Relaxed structures: PbAl2ZrO6

In PbAl2ZrO6, every Pb atom was replaced by Mg, Ge or Ba. Each began in the structure of PbAl2ZrO6, and the atoms and the lattice relaxed within its symmetry.

PbAl2ZrO6 (P-3m1), relaxed in r2SCAN (our DFT code):
{"group": "P-3m1", "cell": {"a": 3.458, "c": 11.793}, "sites": [["Al", "2d", "1/3", "2/3", 0.2276], ["O", "2c", 0, 0, 0.196], ["O", "2d", "1/3", "2/3", 0.0673], ["O", "2d", "1/3", "2/3", 0.3713], ["Pb", "1b", 0, 0, 0.5], ["Zr", "1a", 0, 0, 0]]}

PbAl2ZrO6 (P-3m1), relaxed in PBEsol (Quantum ESPRESSO):
{"group": "P-3m1", "cell": {"a": 3.446, "c": 11.806}, "sites": [["Al", "2d", "1/3", "2/3", 0.2281], ["O", "2c", 0, 0, 0.1959], ["O", "2d", "1/3", "2/3", 0.0671], ["O", "2d", "1/3", "2/3", 0.3727], ["Pb", "1b", 0, 0, 0.5], ["Zr", "1a", 0, 0, 0]]}

PbAl2ZrO6 (P-3m1), relaxed in r2SCAN+rVV10 (our DFT code):
{"group": "P-3m1", "cell": {"a": 3.444, "c": 11.795}, "sites": [["Al", "2d", "1/3", "2/3", 0.228], ["O", "2c", 0, 0, 0.1963], ["O", "2d", "1/3", "2/3", 0.0676], ["O", "2d", "1/3", "2/3", 0.3715], ["Pb", "1b", 0, 0, 0.5], ["Zr", "1a", 0, 0, 0]]}

PbAl2ZrO6 (P-3m1), relaxed in TM (VASP):
{"group": "P-3m1", "cell": {"a": 3.442, "c": 11.902}, "sites": [["Al", "2d", "1/3", "2/3", 0.2282], ["O", "2c", 0, 0, 0.1963], ["O", "2d", "1/3", "2/3", 0.0683], ["O", "2d", "1/3", "2/3", 0.3715], ["Pb", "1b", 0, 0, 0.5], ["Zr", "1a", 0, 0, 0]]}

MgAl2ZrO6 (P-3m1), unstable to distortion according to a learned potential, relaxed in r2SCAN+rVV10 (our DFT code):
{"group": "P-3m1", "cell": {"a": 3.281, "c": 11.274}, "sites": [["Al", "2d", "1/3", "2/3", 0.2564], ["Mg", "1b", 0, 0, 0.5], ["O", "2c", 0, 0, 0.2194], ["O", "2d", "1/3", "2/3", 0.0782], ["O", "2d", "1/3", "2/3", 0.4068], ["Zr", "1a", 0, 0, 0]]}

MgAl2ZrO6 (P-3m1), unstable to distortion according to a learned potential, relaxed in TM (VASP):
{"group": "P-3m1", "cell": {"a": 3.286, "c": 11.32}, "sites": [["Al", "2d", "1/3", "2/3", 0.2567], ["Mg", "1b", 0, 0, 0.5], ["O", "2c", 0, 0, 0.2193], ["O", "2d", "1/3", "2/3", 0.0791], ["O", "2d", "1/3", "2/3", 0.4075], ["Zr", "1a", 0, 0, 0]]}

GeAl2ZrO6 (P-3m1), unstable to distortion according to a learned potential, relaxed in PBEsol (Quantum ESPRESSO):
{"group": "P-3m1", "cell": {"a": 3.371, "c": 11.453}, "sites": [["Al", "2d", "1/3", "2/3", 0.2418], ["Ge", "1b", 0, 0, 0.5], ["O", "2c", 0, 0, 0.209], ["O", "2d", "1/3", "2/3", 0.0734], ["O", "2d", "1/3", "2/3", 0.3921], ["Zr", "1a", 0, 0, 0]]}

GeAl2ZrO6 (P-3m1), unstable to distortion according to a learned potential, relaxed in r2SCAN+rVV10 (our DFT code):
{"group": "P-3m1", "cell": {"a": 3.372, "c": 11.443}, "sites": [["Al", "2d", "1/3", "2/3", 0.2413], ["Ge", "1b", 0, 0, 0.5], ["O", "2c", 0, 0, 0.2084], ["O", "2d", "1/3", "2/3", 0.0733], ["O", "2d", "1/3", "2/3", 0.3902], ["Zr", "1a", 0, 0, 0]]}

GeAl2ZrO6 (P-3m1), unstable to distortion according to a learned potential, relaxed in TM (VASP):
{"group": "P-3m1", "cell": {"a": 3.366, "c": 11.493}, "sites": [["Al", "2d", "1/3", "2/3", 0.2428], ["Ge", "1b", 0, 0, 0.5], ["O", "2c", 0, 0, 0.2121], ["O", "2d", "1/3", "2/3", 0.0758], ["O", "2d", "1/3", "2/3", 0.3931], ["Zr", "1a", 0, 0, 0]]}

BaAl2ZrO6 (P-3m1), unstable to distortion according to a learned potential, relaxed in PBEsol (Quantum ESPRESSO):
{"group": "P-3m1", "cell": {"a": 3.532, "c": 11.8}, "sites": [["Al", "2d", "1/3", "2/3", 0.2219], ["Ba", "1b", 0, 0, 0.5], ["O", "2c", 0, 0, 0.1911], ["O", "2d", "1/3", "2/3", 0.0635], ["O", "2d", "1/3", "2/3", 0.3657], ["Zr", "1a", 0, 0, 0]]}

BaAl2ZrO6 (P-3m1), unstable to distortion according to a learned potential, relaxed in r2SCAN+rVV10 (our DFT code):
{"group": "P-3m1", "cell": {"a": 3.521, "c": 11.808}, "sites": [["Al", "2d", "1/3", "2/3", 0.222], ["Ba", "1b", 0, 0, 0.5], ["O", "2c", 0, 0, 0.1916], ["O", "2d", "1/3", "2/3", 0.0644], ["O", "2d", "1/3", "2/3", 0.3648], ["Zr", "1a", 0, 0, 0]]}

BaAl2ZrO6 (P-3m1), unstable to distortion according to a learned potential, relaxed in TM (VASP):
{"group": "P-3m1", "cell": {"a": 3.524, "c": 11.875}, "sites": [["Al", "2d", "1/3", "2/3", 0.2226], ["Ba", "1b", 0, 0, 0.5], ["O", "2c", 0, 0, 0.192], ["O", "2d", "1/3", "2/3", 0.0649], ["O", "2d", "1/3", "2/3", 0.3655], ["Zr", "1a", 0, 0, 0]]}

BaAl2ZrO6 (P-3m1), held on the lattice of PbAl2ZrO6, relaxed in r2SCAN (our DFT code):
{"group": "P-3m1", "cell": {"a": 3.458, "c": 11.793}, "sites": [["Al", "2d", "1/3", "2/3", 0.2231], ["Ba", "1b", 0, 0, 0.5], ["O", "2c", 0, 0, 0.1929], ["O", "2d", "1/3", "2/3", 0.0655], ["O", "2d", "1/3", "2/3", 0.3651], ["Zr", "1a", 0, 0, 0]]}

BaAl2ZrO6 (P-3m1), held on the lattice of PbAl2ZrO6, relaxed in PBEsol (Quantum ESPRESSO):
{"group": "P-3m1", "cell": {"a": 3.446, "c": 11.806}, "sites": [["Al", "2d", "1/3", "2/3", 0.2234], ["Ba", "1b", 0, 0, 0.5], ["O", "2c", 0, 0, 0.1926], ["O", "2d", "1/3", "2/3", 0.0651], ["O", "2d", "1/3", "2/3", 0.366], ["Zr", "1a", 0, 0, 0]]}

BaAl2ZrO6 (P-3m1), held on the lattice of PbAl2ZrO6, relaxed in r2SCAN+rVV10 (our DFT code):
{"group": "P-3m1", "cell": {"a": 3.444, "c": 11.795}, "sites": [["Al", "2d", "1/3", "2/3", 0.2234], ["Ba", "1b", 0, 0, 0.5], ["O", "2c", 0, 0, 0.1931], ["O", "2d", "1/3", "2/3", 0.0658], ["O", "2d", "1/3", "2/3", 0.3653], ["Zr", "1a", 0, 0, 0]]}

BaAl2ZrO6 (P-3m1), held on the lattice of PbAl2ZrO6, relaxed in TM (VASP):
{"group": "P-3m1", "cell": {"a": 3.442, "c": 11.903}, "sites": [["Al", "2d", "1/3", "2/3", 0.2241], ["Ba", "1b", 0, 0, 0.5], ["O", "2c", 0, 0, 0.1934], ["O", "2d", "1/3", "2/3", 0.0666], ["O", "2d", "1/3", "2/3", 0.3658], ["Zr", "1a", 0, 0, 0]]}
